Relaxed structures: Ba4Ni

In Ba4Ni, every Ni atom was replaced by Co, Cu or Pd. Each began in the structure of Ba4Ni, and the atoms and the lattice relaxed within its symmetry.

Ba4Ni (Fdd2), relaxed in PBEsol (VASP):
{"group": "Fdd2", "cell": {"a": 14.387, "b": 14.918, "c": 8.804}, "sites": [["Ba", "16b", 0.1153, 0.4099, 0.0164], ["Ba", "16b", 0.1158, 0.4143, 0.4995], ["Ni", "8a", 0, 0, 0.7657]]}

Ba4Co (Fdd2), relaxed in PBEsol (VASP):
{"group": "Fdd2", "cell": {"a": 14.21, "b": 14.716, "c": 8.704}, "sites": [["Ba", "16b", 0.1134, 0.4161, 0.4915], ["Ba", "16b", 0.1144, 0.4096, 0.0151], ["Co", "8a", 0, 0, 0.7844]]}

Ba4Cu (Fdd2), relaxed in PBEsol (VASP):
{"group": "Fdd2", "cell": {"a": 14.642, "b": 15.342, "c": 8.939}, "sites": [["Ba", "16b", 0.1229, 0.0848, 0.4884], ["Ba", "16b", 0.1247, 0.0831, 0.9947], ["Cu", "8a", 0, 0, 0.2362]]}

Ba4Pd (Fdd2), relaxed in PBEsol (VASP):
{"group": "Fdd2", "cell": {"a": 14.665, "b": 15.243, "c": 8.915}, "sites": [["Ba", "16b", 0.1186, 0.0878, 0.4861], ["Ba", "16b", 0.1191, 0.0844, 0.9966], ["Pd", "8a", 0, 0, 0.2369]]}

Ba4Pd (Fdd2), held on the lattice of Ba4Ni, relaxed in r2SCAN (VASP):
{"group": "Fdd2", "cell": {"a": 14.891, "b": 15.283, "c": 9.116}, "sites": [["Ba", "16b", 0.1147, 0.0908, 0.4858], ["Ba", "16b", 0.1174, 0.0892, 0.9977], ["Pd", "8a", 0, 0, 0.2353]]}

Ba4Pd (Fdd2), held on the lattice of Ba4Ni, relaxed in PBEsol (VASP):
{"group": "Fdd2", "cell": {"a": 14.387, "b": 14.915, "c": 8.806}, "sites": [["Ba", "16b", 0.1193, 0.4138, 0.0119], ["Ba", "16b", 0.122, 0.4152, 0.5049], ["Pd", "8a", 0, 0, 0.764]]}
